Relaxed structures: Cu2InAl3

In Cu2InAl3, every Cu atom was replaced by Ni, Pd, Ag or Au. Each began in the structure of Cu2InAl3, and the atoms and the lattice relaxed within its symmetry.

Pd2InAl3 (Fmm2), held on the lattice of Cu2InAl3, relaxed in PBEsol (Quantum ESPRESSO):
{"group": "Fmm2", "cell": {"a": 4.952, "b": 8.75, "c": 8.652}, "sites": [["Al", "4a", 0, 0, 0.6709], ["Al", "8c", 0, 0.1587, 0.9959], ["In", "4a", 0, 0, 0.3567], ["Pd", "8b", 0.25, 0.25, 0.2404]]}
